Relaxed structures: InAs

Films of InAs with (001) faces were cut to different thicknesses. Each has the bulk's composition, and bare surfaces. The in-plane lattice was held at the bulk's, and all atoms relaxed.

InAs (Pa-3), relaxed in r2SCAN (VASP):
{"group": "Pa-3", "cell": {"a": 7.475}, "sites": [["As", "8c", 0.1398, 0.1398, 0.1398], ["In", "8c", 0.158, 0.658, 0.842]]}

The (001) surface of InAs (Pa-3), 3.8 Å film, relaxed in r2SCAN (VASP):
8
Lattice="7.4753 0 0 0 7.4753 0 0 0 14.7085" pbc="T T F"
As 4.508 1.139 6.125
As 6.705 4.876 6.125
In 6.57 2.419 7.074
In 4.643 6.157 7.074
In 2.832 2.419 7.635
In 0.906 6.157 7.635
As 0.77 1.139 8.583
As 2.967 4.876 8.583

The (001) surface of InAs (Pa-3), 3.8 Å film, relaxed in PBE (GPAW):
8
Lattice="7.5416 0 0 0 7.5416 0 0 0 14.7085" pbc="T T F"
As 4.548 1.15 6.096
As 6.765 4.921 6.096
In 6.63 2.44 7.072
In 4.682 6.21 7.072
In 2.859 2.44 7.637
In 0.912 6.21 7.637
As 0.777 1.15 8.612
As 2.994 4.921 8.612

The (001) surface of InAs (Pa-3), 7.5 Å film, relaxed in r2SCAN (VASP) (doubtful: the cells may differ in a second way, such as a distortion that only some of them made, so their differences needn't come from the stated change):
16
Lattice="7.4753 0 0 0 7.4753 0 0 0 18.4792" pbc="T T F"
As 4.338 1.409 5.849
As 6.875 5.146 5.849
In 6.468 2.684 6.637
In 4.745 6.422 6.637
In 3.148 2.415 7.98
In 0.589 6.153 7.98
As 0.711 1.381 8.127
As 3.027 5.119 8.127
As 4.449 2.357 10.352
As 6.764 6.094 10.352
In 6.886 1.322 10.499
In 4.327 5.06 10.499
In 2.73 1.054 11.842
In 1.007 4.791 11.842
As 0.6 2.329 12.63
As 3.137 6.067 12.63

The (001) surface of InAs (Pa-3), 7.5 Å film, relaxed in PBE (GPAW) (doubtful: the cells may differ in a second way, such as a distortion that only some of them made, so their differences needn't come from the stated change):
16
Lattice="7.5416 0 0 0 7.5416 0 0 0 18.4792" pbc="T T F"
As 4.368 1.408 5.799
As 6.944 5.179 5.799
In 6.523 2.691 6.601
In 4.789 6.461 6.601
In 3.185 2.422 7.967
In 0.586 6.193 7.967
As 0.716 1.379 8.115
As 3.055 5.15 8.115
As 4.487 2.392 10.364
As 6.826 6.162 10.364
In 6.955 1.349 10.512
In 4.357 5.12 10.512
In 2.752 1.08 11.878
In 1.018 4.851 11.878
As 0.597 2.362 12.68
As 3.174 6.133 12.68

The (001) surface of InAs (Pa-3), 11.3 Å film, relaxed in r2SCAN (VASP):
24
Lattice="7.4753 0 0 0 7.4753 0 0 0 22.2499" pbc="T T F"
As 4.875 1.053 6.265
As 6.338 4.79 6.265
In 2.984 2.428 7.323
In 0.753 6.166 7.323
In 6.322 2.643 7.821
In 4.891 6.381 7.821
As 0.997 1.119 8.336
As 2.741 4.856 8.336
As 4.78 2.655 10.161
As 6.433 6.393 10.161
In 2.57 1.135 10.606
In 1.168 4.873 10.606
In 6.307 1.135 11.644
In 4.906 4.873 11.644
As 1.042 2.655 12.089
As 2.695 6.393 12.089
As 4.735 1.119 13.914
As 6.478 4.856 13.914
In 2.584 2.643 14.429
In 1.153 6.381 14.429
In 6.722 2.428 14.927
In 4.491 6.166 14.927
As 1.138 1.053 15.985
As 2.6 4.79 15.985

The (001) surface of InAs (Pa-3), 11.3 Å film, relaxed in PBE (GPAW):
24
Lattice="7.5416 0 0 0 7.5416 0 0 0 22.2499" pbc="T T F"
As 4.906 1.063 6.194
As 6.406 4.834 6.194
In 2.993 2.415 7.311
In 0.778 6.186 7.311
In 6.37 2.667 7.762
In 4.942 6.438 7.762
As 0.977 1.108 8.344
As 2.794 4.879 8.344
As 4.805 2.706 10.121
As 6.508 6.476 10.121
In 2.58 1.172 10.627
In 1.191 4.943 10.627
In 6.351 1.172 11.622
In 4.961 4.943 11.622
As 1.034 2.706 12.129
As 2.737 6.476 12.129
As 4.747 1.108 13.906
As 6.565 4.879 13.906
In 2.6 2.667 14.488
In 1.171 6.438 14.488
In 6.764 2.415 14.939
In 4.549 6.186 14.939
As 1.135 1.063 16.056
As 2.636 4.834 16.056
